Relaxed structures: VS

One point defect at a time was put into VS: V vacancy; B interstitial; H interstitial. The perfect cell has 36 atoms. Its lattice was held, and the atoms relaxed.

A neutral V vacancy in VS (P-6m2), 36-atom cell, relaxed in r2SCAN:
{"group": "R3m", "cell": {"a": 9.427, "c": 18.423}, "sites": [["S", "9b", 0.1087, 0.5543, 0.0829], ["S", "9b", 0.1096, 0.5548, 0.9174], ["S", "9b", 0.1102, 0.2204, 0.7502], ["S", "9b", 0.1102, 0.2205, 0.582], ["S", "9b", 0.1104, 0.2207, 0.0842], ["S", "9b", 0.1106, 0.2213, 0.9166], ["V", "3a", 0, 0, 0.1677], ["V", "3a", 0, 0, 0.334], ["V", "3a", 0, 0, 0.5003], ["V", "3a", 0, 0, 0.8316], ["V", "3a", 0, 0, 0.9997], ["V", "18c", 0.0007, 0.3353, 0.5001], ["V", "18c", 0.001, 0.3374, 0.6667]]}

A neutral V vacancy in VS (P-6m2), 36-atom cell, relaxed in PBEsol:
{"group": "R3m", "cell": {"a": 9.323, "c": 18.264}, "sites": [["S", "9b", 0.1088, 0.5544, 0.7496], ["S", "9b", 0.1094, 0.2188, 0.4161], ["S", "9b", 0.1095, 0.2189, 0.2495], ["S", "9b", 0.1095, 0.5548, 0.584], ["S", "9b", 0.1105, 0.2209, 0.751], ["S", "9b", 0.1107, 0.2213, 0.5831], ["V", "3a", 0, 0, 0.0006], ["V", "3a", 0, 0, 0.1668], ["V", "3a", 0, 0, 0.4985], ["V", "3a", 0, 0, 0.6665], ["V", "3a", 0, 0, 0.8343], ["V", "18c", 0.0008, 0.3323, 0.5], ["V", "18c", 0.0012, 0.3371, 0.3333]]}

A neutral B interstitial in VS (P-6m2), 36-atom cell, relaxed in r2SCAN:
{"group": "R3m", "cell": {"a": 9.427, "c": 18.423}, "sites": [["B", "3a", 0, 0, 0.8063], ["S", "9b", 0.2138, 0.4277, 0.4735], ["S", "9b", 0.2216, 0.4432, 0.3064], ["S", "9b", 0.2218, 0.4436, 0.14], ["S", "9b", 0.222, 0.444, 0.9731], ["S", "9b", 0.2222, 0.1111, 0.9739], ["S", "9b", 0.2222, 0.1111, 0.14], ["V", "9b", 0.1092, 0.2183, 0.3895], ["V", "9b", 0.1094, 0.2187, 0.5577], ["V", "9b", 0.1097, 0.2194, 0.8881], ["V", "9b", 0.11, 0.22, 0.7255], ["V", "9b", 0.1108, 0.2216, 0.223], ["V", "9b", 0.1109, 0.2219, 0.0563]]}

A neutral B interstitial in VS (P-6m2), 36-atom cell, relaxed in PBEsol:
{"group": "R3m", "cell": {"a": 9.323, "c": 18.264}, "sites": [["B", "3a", 0, 0, 0.8064], ["S", "9b", 0.2133, 0.4267, 0.4735], ["S", "9b", 0.2215, 0.443, 0.3066], ["S", "9b", 0.2219, 0.4438, 0.14], ["S", "9b", 0.2219, 0.4438, 0.9728], ["S", "9b", 0.222, 0.111, 0.14], ["S", "9b", 0.2221, 0.4443, 0.6406], ["V", "9b", 0.109, 0.218, 0.3893], ["V", "9b", 0.1092, 0.2184, 0.5579], ["V", "9b", 0.1097, 0.2195, 0.8882], ["V", "9b", 0.1101, 0.2201, 0.7254], ["V", "9b", 0.1109, 0.2218, 0.223], ["V", "9b", 0.111, 0.2221, 0.0563]]}

A neutral H interstitial in VS (P-6m2), 36-atom cell, relaxed in r2SCAN:
{"group": "R3m", "cell": {"a": 9.427, "c": 18.423}, "sites": [["H", "3a", 0, 0, 0.888], ["S", "9b", 0.2199, 0.4399, 0.4696], ["S", "9b", 0.2201, 0.4401, 0.6396], ["S", "9b", 0.2221, 0.4441, 0.971], ["S", "9b", 0.2221, 0.4442, 0.3042], ["S", "9b", 0.2221, 0.4443, 0.8045], ["S", "9b", 0.2222, 0.4444, 0.1377], ["V", "9b", 0.1103, 0.2207, 0.3874], ["V", "9b", 0.1104, 0.2209, 0.7215], ["V", "9b", 0.1107, 0.2213, 0.8878], ["V", "9b", 0.1107, 0.2214, 0.5544], ["V", "9b", 0.111, 0.5555, 0.8877], ["V", "9b", 0.1111, 0.2221, 0.0543]]}

A neutral H interstitial in VS (P-6m2), 36-atom cell, relaxed in PBEsol:
{"group": "R3m", "cell": {"a": 9.323, "c": 18.264}, "sites": [["H", "3a", 0, 0, 0.888], ["S", "9b", 0.2201, 0.4401, 0.4699], ["S", "9b", 0.2202, 0.4404, 0.6394], ["S", "9b", 0.2221, 0.4442, 0.3043], ["S", "9b", 0.2221, 0.1111, 0.1378], ["S", "9b", 0.2222, 0.4444, 0.9709], ["S", "9b", 0.2222, 0.4444, 0.1377], ["V", "9b", 0.1104, 0.2208, 0.3875], ["V", "9b", 0.1105, 0.2209, 0.7216], ["V", "9b", 0.1107, 0.2213, 0.5545], ["V", "9b", 0.111, 0.5555, 0.8876], ["V", "9b", 0.1111, 0.5555, 0.5545], ["V", "9b", 0.1111, 0.2222, 0.0542]]}
